Relaxed structures: HfTaNbC3

A uniaxial stress strained HfTaNbC3 along [0001]. Positive strain is tensile. The atoms and the rest of the lattice relaxed, so that the only stress is the imposed one.

HfTaNbC3 (P3m1), -1% uniaxial strain along [0001], relaxed in PBE (GPAW):
{"group": "P3m1", "cell": {"a": 3.214, "c": 7.77}, "sites": [["C", "1a", 0, 0, 0.1585], ["C", "1b", "1/3", "2/3", 0.5064], ["C", "1c", "2/3", "1/3", 0.8348], ["Hf", "1c", "2/3", "1/3", 0.3346], ["Nb", "1a", 0, 0, 0.6722], ["Ta", "1b", "1/3", "2/3", 0.9935]]}

HfTaNbC3 (P3m1), -2% uniaxial strain along [0001], relaxed in PBE (GPAW):
{"group": "P3m1", "cell": {"a": 3.223, "c": 7.691}, "sites": [["C", "1a", 0, 0, 0.1587], ["C", "1b", "1/3", "2/3", 0.5063], ["C", "1c", "2/3", "1/3", 0.8348], ["Hf", "1c", "2/3", "1/3", 0.3346], ["Nb", "1a", 0, 0, 0.6724], ["Ta", "1b", "1/3", "2/3", 0.9932]]}

HfTaNbC3 (P3m1), -3% uniaxial strain along [0001], relaxed in PBE (GPAW):
{"group": "P3m1", "cell": {"a": 3.231, "c": 7.613}, "sites": [["C", "1a", 0, 0, 0.1589], ["C", "1b", "1/3", "2/3", 0.5062], ["C", "1c", "2/3", "1/3", 0.8347], ["Hf", "1c", "2/3", "1/3", 0.3346], ["Nb", "1a", 0, 0, 0.6726], ["Ta", "1b", "1/3", "2/3", 0.993]]}

HfTaNbC3 (P3m1), -3% uniaxial strain along [0001], other dimensions held, relaxed in PBE (GPAW):
{"group": "P3m1", "cell": {"a": 3.206, "c": 7.613}, "sites": [["C", "1a", 0, 0, 0.1589], ["C", "1b", "1/3", "2/3", 0.5063], ["C", "1c", "2/3", "1/3", 0.8346], ["Hf", "1c", "2/3", "1/3", 0.3345], ["Nb", "1a", 0, 0, 0.6723], ["Ta", "1b", "1/3", "2/3", 0.9934]]}
